Crystal record: NbTaS3Se (Pm)

NbTaS3Se was derived from WMoS3Se (Pm; itself made from WS2 by substitution) by replacing Mo by Ta, then replacing W by Nb.

PBE+D3(BJ): plane-wave DFT (VASP), gave the structure

Computing times, on virtual CPUs of a shared server
Method | k-points | One run
PBE+D3(BJ) (VASP) | 6×10×3 | 3 min on 4 CPUs
r2SCAN (VASP) | 6×10×3 | 4.9 min on 6 CPUs
One run is the wall time to compute the 12-atom cell from scratch, at fixed geometry with those k-points, plus any analysis of its bands, orbitals and charges, which differs between methods.

The density of states is a broadened average over interpolated bands, and can be 20% or more from the value at the Fermi level itself. The orbitals' densities at the program's own Fermi level add up to more than the PBE+D3(BJ) density of states. Two such values in three are over 10% too low, and some by half. The formation energy's elemental references include the S8 molecule.

Formation energy (eV/atom): PBE+D3(BJ) gives −1.079
Volume per atom (Å³): PBE+D3(BJ) gives 19.51
Density of states within 0.4 eV of E_F (states/eV per atom): PBE+D3(BJ) gives 0.64

It has no band gap in PBE+D3(BJ), and the states at the Fermi level are mainly Nb d and Ta d.

data_NbTaS3Se
_symmetry_space_group_name_H-M 'Pm'
_symmetry_Int_Tables_number 6
_cell_length_a 5.77
_cell_length_b 3.328
_cell_length_c 12.191
_cell_angle_alpha 90
_cell_angle_beta 90.45
_cell_angle_gamma 90
loop_
_atom_site_label
_atom_site_fract_x
_atom_site_fract_y
_atom_site_fract_z
S1 0.1653 0.5 0.6217
S2 0.1691 0.5 0.8793
S3 0.8348 0.5 0.3743
S4 0.6654 0 0.6238
S5 0.3319 0 0.1229
S6 0.6688 0 0.8764
Se1 0.8303 0.5 0.1082
Se2 0.3337 0 0.3934
Ta1 0.8396 0.5 0.75
Ta2 0.6615 0 0.2503
Nb1 0.1707 0.5 0.249
Nb2 0.3288 0 0.7506